Relaxed structures: Mg2TaPt3

In Mg2TaPt3, every Ta atom was replaced by Zr, Mo or Hf. Each began in the structure of Mg2TaPt3, and the atoms and the lattice relaxed within its symmetry.

Mg2TaPt3 (P4/mmm), relaxed in mBEEF (VASP):
{"group": "P4/mmm", "cell": {"a": 2.857, "c": 11.209}, "sites": [["Mg", "2g", 0, 0, 0.3396], ["Pt", "1d", 0.5, 0.5, 0.5], ["Pt", "2h", 0.5, 0.5, 0.1696], ["Ta", "1a", 0, 0, 0]]}

Mg2ZrPt3 (P4/mmm), relaxed in PBEsol (our DFT code):
{"group": "P4/mmm", "cell": {"a": 3.005, "c": 10.719}, "sites": [["Mg", "2g", 0, 0, 0.3425], ["Pt", "1d", 0.5, 0.5, 0.5], ["Pt", "2h", 0.5, 0.5, 0.1784], ["Zr", "1a", 0, 0, 0]]}

Mg2ZrPt3 (P4/mmm), relaxed in mBEEF (VASP):
{"group": "P4/mmm", "cell": {"a": 3.026, "c": 10.489}, "sites": [["Mg", "2g", 0, 0, 0.3426], ["Pt", "1d", 0.5, 0.5, 0.5], ["Pt", "2h", 0.5, 0.5, 0.1789], ["Zr", "1a", 0, 0, 0]]}

Mg2ZrPt3 (P4/mmm), relaxed in r2SCAN+SOC (our DFT code):
{"group": "P4/mmm", "cell": {"a": 3.05, "c": 10.547}, "sites": [["Mg", "2g", 0, 0, 0.3431], ["Pt", "1d", 0.5, 0.5, 0.5], ["Pt", "2h", 0.5, 0.5, 0.1798], ["Zr", "1a", 0, 0, 0]]}

Mg2ZrPt3 (P4/mmm), relaxed in HSE06 (our DFT code):
{"group": "P4/mmm", "cell": {"a": 3.015, "c": 10.759}, "sites": [["Mg", "2g", 0, 0, 0.3434], ["Pt", "1d", 0.5, 0.5, 0.5], ["Pt", "2h", 0.5, 0.5, 0.1792], ["Zr", "1a", 0, 0, 0]]}

Mg2MoPt3 (P4/mmm), relaxed in PBEsol (our DFT code):
{"group": "P4/mmm", "cell": {"a": 2.822, "c": 11.465}, "sites": [["Mg", "2g", 0, 0, 0.3362], ["Mo", "1a", 0, 0, 0], ["Pt", "1d", 0.5, 0.5, 0.5], ["Pt", "2h", 0.5, 0.5, 0.1632]]}

Mg2MoPt3 (P4/mmm), relaxed in mBEEF (VASP):
{"group": "P4/mmm", "cell": {"a": 2.804, "c": 11.403}, "sites": [["Mg", "2g", 0, 0, 0.3366], ["Mo", "1a", 0, 0, 0], ["Pt", "1d", 0.5, 0.5, 0.5], ["Pt", "2h", 0.5, 0.5, 0.164]]}

Mg2MoPt3 (P4/mmm), relaxed in r2SCAN+SOC (our DFT code):
{"group": "P4/mmm", "cell": {"a": 2.833, "c": 11.47}, "sites": [["Mg", "2g", 0, 0, 0.3368], ["Mo", "1a", 0, 0, 0], ["Pt", "1d", 0.5, 0.5, 0.5], ["Pt", "2h", 0.5, 0.5, 0.1646]]}

Mg2MoPt3 (P4/mmm), relaxed in HSE06 (our DFT code):
{"group": "P4/mmm", "cell": {"a": 2.825, "c": 11.487}, "sites": [["Mg", "2g", 0, 0, 0.336], ["Mo", "1a", 0, 0, 0], ["Pt", "1d", 0.5, 0.5, 0.5], ["Pt", "2h", 0.5, 0.5, 0.1634]]}

Mg2HfPt3 (P4/mmm), relaxed in PBEsol (our DFT code):
{"group": "P4/mmm", "cell": {"a": 3.349, "c": 8.8}, "sites": [["Hf", "1a", 0, 0, 0], ["Mg", "2g", 0, 0, 0.342], ["Pt", "1d", 0.5, 0.5, 0.5], ["Pt", "2h", 0.5, 0.5, 0.1673]]}

Mg2HfPt3 (P4/mmm), relaxed in mBEEF (VASP):
{"group": "P4/mmm", "cell": {"a": 3.325, "c": 8.759}, "sites": [["Hf", "1a", 0, 0, 0], ["Mg", "2g", 0, 0, 0.3418], ["Pt", "1d", 0.5, 0.5, 0.5], ["Pt", "2h", 0.5, 0.5, 0.1668]]}

Mg2HfPt3 (P4/mmm), relaxed in r2SCAN+SOC (our DFT code):
{"group": "P4/mmm", "cell": {"a": 3.355, "c": 8.831}, "sites": [["Hf", "1a", 0, 0, 0], ["Mg", "2g", 0, 0, 0.3423], ["Pt", "1d", 0.5, 0.5, 0.5], ["Pt", "2h", 0.5, 0.5, 0.1677]]}

Mg2HfPt3 (P4/mmm), relaxed in HSE06 (our DFT code):
{"group": "P4/mmm", "cell": {"a": 3.359, "c": 8.864}, "sites": [["Hf", "1a", 0, 0, 0], ["Mg", "2g", 0, 0, 0.3425], ["Pt", "1d", 0.5, 0.5, 0.5], ["Pt", "2h", 0.5, 0.5, 0.1677]]}

Mg2ZrPt3 (P4/mmm), held on the lattice of Mg2TaPt3, relaxed in r2SCAN (our DFT code):
{"group": "P4/mmm", "cell": {"a": 2.896, "c": 11.242}, "sites": [["Mg", "2g", 0, 0, 0.3423], ["Pt", "1d", 0.5, 0.5, 0.5], ["Pt", "2h", 0.5, 0.5, 0.1796], ["Zr", "1a", 0, 0, 0]]}

Mg2ZrPt3 (P4/mmm), held on the lattice of Mg2TaPt3, relaxed in PBEsol (our DFT code):
{"group": "P4/mmm", "cell": {"a": 2.878, "c": 11.275}, "sites": [["Mg", "2g", 0, 0, 0.3415], ["Pt", "1d", 0.5, 0.5, 0.5], ["Pt", "2h", 0.5, 0.5, 0.1779], ["Zr", "1a", 0, 0, 0]]}

Mg2ZrPt3 (P4/mmm), held on the lattice of Mg2TaPt3, relaxed in mBEEF (VASP):
{"group": "P4/mmm", "cell": {"a": 2.857, "c": 11.208}, "sites": [["Mg", "2g", 0, 0, 0.3421], ["Pt", "1d", 0.5, 0.5, 0.5], ["Pt", "2h", 0.5, 0.5, 0.1794], ["Zr", "1a", 0, 0, 0]]}

Mg2ZrPt3 (P4/mmm), held on the lattice of Mg2TaPt3, relaxed in r2SCAN+SOC (our DFT code):
{"group": "P4/mmm", "cell": {"a": 2.89, "c": 11.268}, "sites": [["Mg", "2g", 0, 0, 0.3424], ["Pt", "1d", 0.5, 0.5, 0.5], ["Pt", "2h", 0.5, 0.5, 0.1794], ["Zr", "1a", 0, 0, 0]]}

Mg2ZrPt3 (P4/mmm), held on the lattice of Mg2TaPt3, relaxed in HSE06 (our DFT code):
{"group": "P4/mmm", "cell": {"a": 2.886, "c": 11.339}, "sites": [["Mg", "2g", 0, 0, 0.3418], ["Pt", "1d", 0.5, 0.5, 0.5], ["Pt", "2h", 0.5, 0.5, 0.1774], ["Zr", "1a", 0, 0, 0]]}
